Relaxed structures: TaFeGe

In TaFeGe, one Ta atom in 12 was replaced by Nb or Mo. All runs used one cell of 36 atoms, in which the atoms and the lattice relaxed.

Nb substituting for Ta in TaFeGe (P63mc), 1 in 12, spin-polarized, relaxed in r2SCAN:
{"group": "P31m", "cell": {"a": 7.148, "c": 11.972}, "sites": [["Fe", "3c", 0, 0.3334, 0.4195], ["Fe", "3c", 0, 0.3345, 0.9191], ["Fe", "3c", 0, 0.6662, 0.1698], ["Fe", "3c", 0, 0.6667, 0.6694], ["Ge", "3c", 0, 0.3333, 0.126], ["Ge", "3c", 0, 0.3334, 0.6257], ["Ge", "3c", 0, 0.6667, 0.3758], ["Ge", "3c", 0, 0.667, 0.8756], ["Nb", "1a", 0, 0, 0.9997], ["Ta", "1a", 0, 0, 0.2504], ["Ta", "1a", 0, 0, 0.4999], ["Ta", "1a", 0, 0, 0.7494], ["Ta", "2b", "1/3", "2/3", 0.0002], ["Ta", "2b", "1/3", "2/3", 0.2504], ["Ta", "2b", "1/3", "2/3", 0.5001], ["Ta", "2b", "1/3", "2/3", 0.75]]}

Nb substituting for Ta in TaFeGe (P63mc), 1 in 12, spin-polarized, relaxed in PBEsol:
{"group": "P31m", "cell": {"a": 7.023, "c": 11.997}, "sites": [["Fe", "3c", 0, 0.3333, 0.4205], ["Fe", "3c", 0, 0.3339, 0.9205], ["Fe", "3c", 0, 0.6661, 0.1709], ["Fe", "3c", 0, 0.6667, 0.6706], ["Ge", "3c", 0, 0.3329, 0.1242], ["Ge", "3c", 0, 0.3333, 0.6241], ["Ge", "3c", 0, 0.6667, 0.3742], ["Ge", "3c", 0, 0.6669, 0.8741], ["Nb", "1a", 0, 0, 0.9999], ["Ta", "1a", 0, 0, 0.2506], ["Ta", "1a", 0, 0, 0.5005], ["Ta", "1a", 0, 0, 0.7501], ["Ta", "2b", "1/3", "2/3", 0.0007], ["Ta", "2b", "1/3", "2/3", 0.2508], ["Ta", "2b", "1/3", "2/3", 0.5006], ["Ta", "2b", "1/3", "2/3", 0.7506]]}

Mo substituting for Ta in TaFeGe (P63mc), 1 in 12, spin-polarized, relaxed in r2SCAN:
{"group": "P31m", "cell": {"a": 7.147, "c": 11.918}, "sites": [["Fe", "3c", 0, 0.331, 0.9206], ["Fe", "3c", 0, 0.3334, 0.4189], ["Fe", "3c", 0, 0.6662, 0.1676], ["Fe", "3c", 0, 0.6674, 0.6704], ["Ge", "3c", 0, 0.331, 0.126], ["Ge", "3c", 0, 0.3335, 0.626], ["Ge", "3c", 0, 0.6656, 0.8773], ["Ge", "3c", 0, 0.6671, 0.3749], ["Mo", "1a", 0, 0, 0.9957], ["Ta", "1a", 0, 0, 0.2479], ["Ta", "1a", 0, 0, 0.4992], ["Ta", "1a", 0, 0, 0.7502], ["Ta", "2b", "1/3", "2/3", 0.0015], ["Ta", "2b", "1/3", "2/3", 0.2501], ["Ta", "2b", "1/3", "2/3", 0.4999], ["Ta", "2b", "1/3", "2/3", 0.7508]]}

Mo substituting for Ta in TaFeGe (P63mc), 1 in 12, spin-polarized, relaxed in PBEsol:
{"group": "P31m", "cell": {"a": 7.013, "c": 11.973}, "sites": [["Fe", "3c", 0, 0.3291, 0.9244], ["Fe", "3c", 0, 0.3333, 0.4195], ["Fe", "3c", 0, 0.6651, 0.17], ["Fe", "3c", 0, 0.6675, 0.6703], ["Ge", "3c", 0, 0.3301, 0.1241], ["Ge", "3c", 0, 0.3336, 0.6243], ["Ge", "3c", 0, 0.6642, 0.8744], ["Ge", "3c", 0, 0.6672, 0.3737], ["Mo", "1a", 0, 0, 0.9945], ["Ta", "1a", 0, 0, 0.2483], ["Ta", "1a", 0, 0, 0.5003], ["Ta", "1a", 0, 0, 0.7507], ["Ta", "2b", "1/3", "2/3", 0.0016], ["Ta", "2b", "1/3", "2/3", 0.2507], ["Ta", "2b", "1/3", "2/3", 0.5007], ["Ta", "2b", "1/3", "2/3", 0.7507]]}
